Computed properties of YNbO4 (P21)

The starting structure is that of ZrO2 (P2_1/c), with Zr replaced by equal parts of Y and Nb in one ordered arrangement.

The geometry is from PBEsol (VASP, 520 eV cutoff) under symmetry constraints. Single-point runs followed with the hybrid HSE06@PBE (GPAW) and mBJ (VASP). Values from the machine-learned potential MACE-MPA-0 follow a separate relaxation.

Computing times, on virtual CPUs of a shared server
Method | k-points | One run
PBEsol (VASP) | 5×5×5 | not given
mBJ (VASP) | 5×5×5 | not given
HSE06@PBE (GPAW) | 3×3×3 | 2.9 min on 4 CPUs
MACE-MPA-0 | n/a | under 1 s on 1 CPU
One run is the wall time to compute the 12-atom cell from scratch, at fixed geometry with those k-points, plus any analysis of its bands, orbitals and charges, which differs between methods.

The HSE06@PBE k-mesh misses a band edge, which was reached by a step of 0.14 eV along the PBEsol bands.

Property | Method and value
Band gap (eV) | PBEsol gives 2.57, HSE06@PBE gives 4.57, mBJ gives 3.49
Formation energy (eV/atom) | PBEsol gives −3.222, MACE-MPA-0 gives −3.168
Volume per atom (Å³) | PBEsol gives 11.75, MACE-MPA-0 gives 12.53
Bulk modulus (GPa) | MACE-MPA-0 gives 129
Harmonic-mean electron mass (m_e) | PBEsol gives 1.476
Harmonic-mean hole mass (m_e) | PBEsol gives 1.72

In PBEsol the gap is indirect; the valence edge is mainly O p; the conduction edge is mainly Nb d.

At 0 K, MACE-MPA-0 finds no imaginary vibration at the zone centre.

The crystal is monoclinic (P21). Its primitive cell in extended XYZ format, in Å:
12
Lattice="5.1577 0 0.0642 0 5.1769 0 -0.8088 0 5.2717" pbc="T T T"
O -0.238 0.999 2.985
O 0.575 1.986 0.571
O 2.149 1.262 3.909
O 2.2 3.851 1.427
O 2.654 1.14 1.578
O 1.695 3.728 3.758
O 4.587 3.587 2.351
O 3.774 4.574 4.765
Y 3.721 2.681 0.247
Y 0.628 0.093 5.089
Nb 3.264 4.874 2.89
Nb 1.085 2.286 2.446

Y has 7 O at 2.16 to 2.45 Å; Nb has 7 O at 1.92 to 2.17 Å.